NiAg2Zn (P4/mmm)

NiAg2Zn was modelled from NiCu2Zn (P4/mmm) by replacing Cu by Ag.

Our DFT code relaxed the cell in PBEsol, with our DFT code's soft PAW datasets, plane waves to 420 eV, Gaussian smearing of 0.1 eV. A copy was also relaxed with the machine-learned potential MACE-MPA-0 and r2SCAN (VASP).

Computing times, on virtual CPUs of a shared Intel Xeon (Granite Rapids) server
Method | k-points | One run
PBEsol (our DFT code) | 11×11×11 | 41 s on 1 CPU
r2SCAN (VASP) | 11×11×11 | not given
MACE-MPA-0 | n/a | under 1 s on 1 CPU
One run is the wall time to compute the 4-atom cell from scratch, at fixed geometry with those k-points, plus any analysis of its bands, orbitals and charges, which differs between methods.

The density of states is a broadened average over interpolated bands, and can be 20% or more from the value at the Fermi level itself. The properties listed below are for a state with no moment on Ni. The Fermi velocity is from interpolated bands, which at times puts it 10 to 20% too low.

Property | Method and value
Formation energy (eV/atom) | PBEsol gives 0.017, MACE-MPA-0 gives 0.045
Volume per atom (Å³) | PBEsol gives 14.18, MACE-MPA-0 gives 15.18, r2SCAN gives 14.53
Bulk modulus (GPa) | PBEsol gives 141, MACE-MPA-0 gives 104
Density of states at E_F (states/eV per atom) | PBEsol gives 0.29, r2SCAN gives 0.28
Shear modulus (GPa) | PBEsol gives 54, MACE-MPA-0 gives 40
Debye temperature from elasticity (K) | PBEsol gives 321, MACE-MPA-0 gives 281
Highest phonon at Γ (cm⁻¹) | PBEsol gives 215, MACE-MPA-0 gives 186
Mean Fermi velocity (10⁵ m/s) | PBEsol gives 6.4, r2SCAN gives 6.7

It has no band gap in PBEsol.

At 0 K, PBEsol finds no imaginary vibration at the zone centre.

The crystal is tetragonal (P4/mmm). Its primitive cell in POSCAR format:
NiAg2Zn
1.0
-3.8468 0 0
0 -3.8468 0
0 0 3.833
Ni Ag Zn
1 2 1
Direct
0 0 0
0 0.5 0.5
0.5 0 0.5
0.5 0.5 0